WCo3Si8 (Cmmm)

WCo3Si8 was modelled from RuCo3Si8 (Cmmm; itself made from CoSi2 by substitution) by replacing Ru by W.

How was it computed?
Structure relaxed by PBE in the program VASP. Relaxed separately: the machine-learned potential PET-OMat-S.

Computing times, on virtual CPUs of a shared server
Method | k-points | One run
PBE (VASP) | 6×6×9 | 4.5 min on 2 CPUs
r2SCAN (VASP) | 6×6×9 | 6.7 min on 6 CPUs
PET-OMat-S | n/a | under 1 s on 1 CPU
One run is the wall time to compute the 12-atom cell from scratch, at fixed geometry with those k-points, plus any analysis of its bands, orbitals and charges, which differs between methods.

A machine-learned potential finds that this structure, once disturbed, distorts and gains at least 44 meV per atom. The density of states is a broadened average over interpolated bands, and can be 20% or more from the value at the Fermi level itself. The properties listed below are for a state with no moment on Co.

What does the calculation predict?
Formation energy (eV/atom): PBE gives −0.218, PET-OMat-S gives −0.220
Volume per atom (Å³): PBE gives 13.83, PET-OMat-S gives 13.90
Bulk modulus (GPa): PET-OMat-S gives 152
Density of states within 0.4 eV of E_F (states/eV per atom): PBE gives 0.47

It has no band gap in PBE, and the states at the Fermi level are mainly Co d and W d. The tight-binding model GFN1-xTB disagrees on the volume per atom, giving 14.94 Å³.

What is known of its stability?
At 0 K, PET-OMat-S finds it unstable, with imaginary vibration at the zone centre (down to 158i cm⁻¹).

Where are the atoms?
The crystal is orthorhombic (Cmmm). Its primitive cell in extended XYZ format, in Å:
12
Lattice="3.7095 -6.1407 0 3.7095 6.1407 0 0 0 3.642" pbc="T T T"
Si 1.787 1.654 1.821
Si 1.787 -1.654 1.821
Si 3.71 4.564 0
Si 3.71 1.771 0
Si 3.71 -1.771 0
Si 3.71 -4.564 0
Si 5.632 1.654 1.821
Si 5.632 -1.654 1.821
Co 1.855 -3.07 0
Co 0 0 1.821
Co 1.855 3.07 0
W 3.71 0 1.821